Relaxed structures: Ag2CO3

In Ag2CO3, a fraction x of the Ag atoms was replaced by Li. Every composition used one cell of 12 atoms with 4 of these sites, and the atoms and the lattice relaxed.

Li2CO3 (P21/m), relaxed in PBEsol (VASP):
{"group": "P2_1/m", "cell": {"a": 3.175, "b": 8.827, "c": 4.463, "beta": 102.87}, "sites": [["C", "2e", 0.1254, 0.25, 0.2408], ["Li", "4f", 0.1983, 0.592, 0.3331], ["O", "2e", 0.0792, 0.75, 0.0394], ["O", "4f", 0.2275, 0.1232, 0.389]]}
